Hf2TaNbC4 (Cmmm)

The starting structure is that of NbC (Fm-3m), with 1/2 of the Nb replaced by Hf and 1/4 of the Nb replaced by Ta in one ordered arrangement.

Structure relaxed by r2SCAN in our DFT code. Relaxed separately: PBEsol (our DFT code) and the machine-learned potential PET-OMat-S.

Computing times, on virtual CPUs of a shared AMD EPYC server
Method | k-points | One run
r2SCAN (our DFT code) | 7×7×12 | 65 s on 1 CPU
r2SCAN (VASP) | 7×7×12 | not given
PBEsol (our DFT code) | 7×7×12 | 46 s on 1 CPU
v2-sregTM (VASP) | 7×7×12 | not given
TPSS (VASP) | 7×7×12 | not given
HSE06 (our DFT code) | 6×6×10 | 65 s on 4 CPUs
HSE12s+SOC (our DFT code) | 6×6×10 | 2.9 min on 16 CPUs
PET-OMat-S | n/a | under 1 s on 1 CPU
PBEsol+DMFT (w2dynamics) | 12×8×8 | not given
One run is the wall time to compute the 8-atom cell from scratch, at fixed geometry with those k-points, plus any analysis of its bands, orbitals and charges, which differs between methods. DMFT's k-points and times are for primitive cells, which can have fewer atoms, and one run covers its bands and all the iterations of its loop.

The formation energy's elemental references include diamond-cubic C. The resistivity is only the part that phonons cause in a perfect, ordered crystal, by the Boltzmann equation with harmonic phonons and no thermal expansion. In tests, half of 74 compounds measured 1.1 to 2 times r2SCAN's value, or 1.2 to 2.1 times PBEsol's, in part from their defects. A quarter measured more, carbides often several times as much, and a few about a third less than was computed. Spin-orbit coupling is left out, and can matter with Hf or Ta: in tests with Ta, W, Re, Ir and Pt, leaving it out put the resistivity 4 to 36% low. The mean over directions is the inverse of the mean conductivity, and is near a polycrystal's value.

Orthorhombic, Cmmm (No. 65), with a = 6.446 Å, b = 9.080 Å, c = 3.217 Å
C 4i (0, 0.249, 0), 4h (0.247, 0, 1/2)
Nb 2b (0, 1/2, 0)
Hf 4f (1/4, 1/4, 1/2)
Ta 2a (0, 0, 0)

At 0 K, PBEsol finds no imaginary vibration in a supercell of 128 atoms.

Formation energy (eV/atom): r2SCAN gives −0.943, PBEsol gives −0.846, PET-OMat-S gives −0.816
Volume per atom (Å³): r2SCAN gives 11.77, PBEsol gives 11.54, PET-OMat-S gives 11.86
Resistivity from phonons at 300 K (mean over directions), in μΩ cm: PBEsol gives 17.1
Bulk modulus (GPa): PBEsol gives 290, PET-OMat-S gives 264

It has no band gap in r2SCAN, and the states at the Fermi level are mainly C p, Nb d and Hf d. It has none in HSE06 or HSE12s+SOC either. Dynamical mean-field theory (PBEsol+DMFT in w2dynamics; U = 3 eV and J = 0.48 eV on Nb d) describes the paramagnet at 600 K. Such results depend on U and J. The paramagnet is a Fermi liquid. It has a mass enhancement of 1.0 and no large unscreened d moment.